Relaxed structures: LiIrBi2O6

One point defect at a time was put into LiIrBi2O6: O vacancy (next to 1 Ir); O interstitial. The perfect cell has 30 atoms. Its lattice was held, and the atoms relaxed.

LiIrBi2O6 (R3), relaxed in PBEsol:
{"group": "R3", "cell": {"a": 5.59, "c": 13.853}, "sites": [["Bi", "3a", 0, 0, 0.2319], ["Bi", "3a", 0, 0, 0.7418], ["Ir", "3a", 0, 0, 0.5232], ["Li", "3a", 0, 0, 0.0035], ["O", "9b", 0.001, 0.4104, 0.784], ["O", "9b", 0.0331, 0.6119, 0.2777]]}

LiIrBi2O6 (R3), relaxed in r2SCAN+D3(BJ):
{"group": "R3", "cell": {"a": 5.582, "c": 13.737}, "sites": [["Bi", "3a", 0, 0, 0.2577], ["Bi", "3a", 0, 0, 0.7676], ["Ir", "3a", 0, 0, 0.4775], ["Li", "3a", 0, 0, 0.9949], ["O", "9b", 0.0791, 0.337, 0.5501], ["O", "9b", 0.0878, 0.7227, 0.0554]]}

A neutral O vacancy (next to 1 Ir) in LiIrBi2O6 (R3), 30-atom cell, relaxed in r2SCAN:
29
Lattice="-2.8007 4.8509 0 2.8007 4.8509 0 0 0 -13.9434" pbc="T T T"
O 0.51 1.752 -13.184
O -1.542 3.483 -13.149
O 0.987 4.393 -13.144
Bi -0.019 6.426 -12.483
Ir -0.015 3.187 -11.93
O -0.496 4.807 -10.904
O 1.621 6.785 -10.923
O -1.185 7.603 -10.889
Bi -0.02 9.652 -10.308
Li 0.062 6.412 -9.362
O -1.831 5.869 -8.575
O 1.301 5.089 -8.473
O 0.626 8.162 -8.507
Bi -0.037 3.265 -8.021
Ir -2.72 4.808 -7.223
O -0.875 4.478 -6.32
O -0.522 1.553 -6.176
Bi 0.093 6.501 -5.735
Li -0.133 3.298 -4.634
O 0.507 5.151 -4.027
O -1.589 6.861 -3.867
O 0.948 7.769 -3.91
Bi 0.005 0.119 -3.196
Ir -0.036 6.565 -2.698
O -1.156 5.267 -1.685
O 1.616 6.151 -1.682
O -0.528 8.158 -1.639
Bi -0.006 3.256 -1.005
Li -0.015 9.662 -0.008

A neutral O vacancy (next to 1 Ir) in LiIrBi2O6 (R3), 30-atom cell, relaxed in PBEsol:
29
Lattice="-2.7952 4.8415 0 2.7952 4.8415 0 0 0 -13.8529" pbc="T T T"
O 0.522 1.773 -13.106
O -1.523 3.504 -13.062
O 0.999 4.402 -13.067
Bi 0.002 6.43 -12.443
Ir 0.006 3.199 -11.857
O 1.652 6.775 -10.869
O -0.471 4.823 -10.846
O -1.161 7.612 -10.827
Bi 0.027 9.631 -10.273
Li 0.097 6.369 -9.32
O 1.305 4.994 -8.454
O -1.862 5.887 -8.484
O 0.694 8.12 -8.457
Bi 0.064 3.21 -7.854
Ir 0.052 9.54 -7.179
O -0.97 4.453 -6.233
O -0.556 1.388 -6.093
Bi 0.044 6.527 -5.71
Li -0.145 3.347 -4.554
O 0.46 5.139 -3.946
O -1.58 6.873 -3.875
O 0.93 7.742 -3.898
Bi -0.032 0.139 -3.229
Ir -0.055 6.565 -2.672
O -1.183 5.29 -1.66
O 1.59 6.162 -1.655
O -0.534 8.167 -1.635
Bi -0.017 3.28 -1.028
Li -0.003 9.674 -0.051

A neutral O vacancy (next to 1 Ir) in LiIrBi2O6 (R3), 30-atom cell, relaxed in r2SCAN+D3(BJ):
29
Lattice="-2.791 4.8342 0 2.791 4.8342 0 0 0 -13.7374" pbc="T T T"
O 0.493 1.735 -12.979
O -1.55 3.478 -12.951
O 0.989 4.373 -12.937
Bi -0.031 6.404 -12.312
Ir -0.028 3.174 -11.733
O -0.502 4.789 -10.702
O 1.59 6.77 -10.723
O -1.193 7.567 -10.693
Bi 2.739 4.782 -10.15
Li 0.022 6.384 -9.225
O -1.821 5.853 -8.418
O 1.283 5.1 -8.296
O 0.546 8.116 -8.34
Bi -0.082 3.235 -7.967
Ir -2.718 4.801 -7.074
O -0.861 4.455 -6.223
O -0.475 1.645 -6.114
Bi 0.101 6.481 -5.696
Li -0.112 3.266 -4.631
O 0.546 5.123 -3.991
O 0.987 7.741 -3.851
O -1.548 6.837 -3.845
Bi 0.028 0.105 -3.183
Ir -0.008 6.534 -2.664
O -1.14 5.249 -1.655
O 1.635 6.108 -1.642
O -0.51 8.128 -1.612
Bi 0.001 3.239 -1.011
Li 2.768 4.797 -0.033

A neutral O interstitial in LiIrBi2O6 (R3), 30-atom cell, relaxed in r2SCAN:
31
Lattice="-2.8007 4.8509 0 2.8007 4.8509 0 0 0 -13.9434" pbc="T T T"
Li 0.046 9.606 -13.745
O -1.436 3.273 -13.359
O 0.438 1.807 -13.176
O 1.071 4.347 -12.959
Bi -0.08 6.372 -12.735
Ir -0.094 3.188 -11.834
O -1.228 4.758 -11.608
O -1.11 7.387 -11.099
O 1.452 6.69 -10.956
Bi 2.449 4.736 -10.282
O 0.265 4.005 -10.031
Li -0.108 6.461 -9.36
O -1.915 6.098 -8.422
O 0.483 8.284 -8.382
O 1.169 5.259 -8.134
Bi -0.027 3.307 -7.923
Ir 0.006 0.059 -7.138
O -1.112 4.535 -6.228
O -0.441 1.625 -6.095
O 1.757 3.616 -6.14
Bi 0.081 6.488 -5.688
Li 0.102 3.209 -4.699
O 0.628 5.01 -3.842
O -1.447 6.7 -3.828
O 1.062 7.657 -3.847
Bi -2.715 4.835 -3.156
Ir 0.086 6.454 -2.632
O -1.059 5.241 -1.588
O 1.739 6.072 -1.627
O -0.376 8.058 -1.609
Bi 0.053 3.151 -1.02

A neutral O interstitial in LiIrBi2O6 (R3), 30-atom cell, relaxed in PBEsol:
31
Lattice="-2.7952 4.8415 0 2.7952 4.8415 0 0 0 -13.8529" pbc="T T T"
Li -2.739 4.756 -13.692
O -1.426 3.27 -13.278
O 0.446 1.812 -13.092
O 1.069 4.343 -12.898
Bi -0.069 6.374 -12.683
Ir -0.086 3.191 -11.766
O -1.222 4.757 -11.542
O -1.1 7.387 -11.027
O 1.465 6.701 -10.885
Bi 2.464 4.727 -10.22
O 0.269 4.019 -9.969
Li -0.116 6.429 -9.309
O -1.918 6.06 -8.365
O 0.447 8.256 -8.326
O 1.139 5.265 -8.046
Bi -0.035 3.288 -7.869
Ir -0.01 0.046 -7.082
O -1.134 4.503 -6.171
O 1.734 3.604 -6.083
O -0.433 1.607 -6.029
Bi 0.078 6.458 -5.673
Li 0.1 3.197 -4.664
O 0.612 4.993 -3.806
O -1.442 6.702 -3.782
O 1.07 7.631 -3.811
Bi -2.707 4.828 -3.165
Ir 0.091 6.442 -2.604
O -1.05 5.238 -1.555
O 1.737 6.051 -1.607
O -0.365 8.042 -1.579
Bi 0.073 3.164 -1.045

A neutral O interstitial in LiIrBi2O6 (R3), 30-atom cell, relaxed in r2SCAN+D3(BJ):
31
Lattice="-2.791 4.8342 0 2.791 4.8342 0 0 0 -13.7374" pbc="T T T"
Li -2.737 4.749 -13.646
O -1.415 3.275 -13.174
O 0.455 1.812 -13.002
O 1.099 4.352 -12.768
Bi -0.059 6.363 -12.584
Ir -0.073 3.188 -11.663
O -1.201 4.763 -11.44
O -1.087 7.366 -10.932
O 1.462 6.684 -10.789
Bi 2.476 4.724 -10.165
O 0.28 4.009 -9.869
Li -0.104 6.431 -9.237
O -1.917 6.064 -8.295
O 0.454 8.243 -8.262
O 1.111 5.27 -7.948
Bi -0.039 3.29 -7.799
Ir -0.015 0.048 -7.014
O -1.129 4.49 -6.104
O -0.435 1.604 -5.954
O 1.729 3.591 -6.018
Bi 0.077 6.443 -5.635
Li 0.092 3.19 -4.631
O 0.597 4.978 -3.779
O 1.07 7.619 -3.774
O -1.455 6.697 -3.75
Bi -2.712 4.815 -3.153
Ir 0.079 6.429 -2.575
O 1.735 6.026 -1.584
O -0.37 8.041 -1.557
O -1.077 5.221 -1.538
Bi 0.056 3.137 -1.057
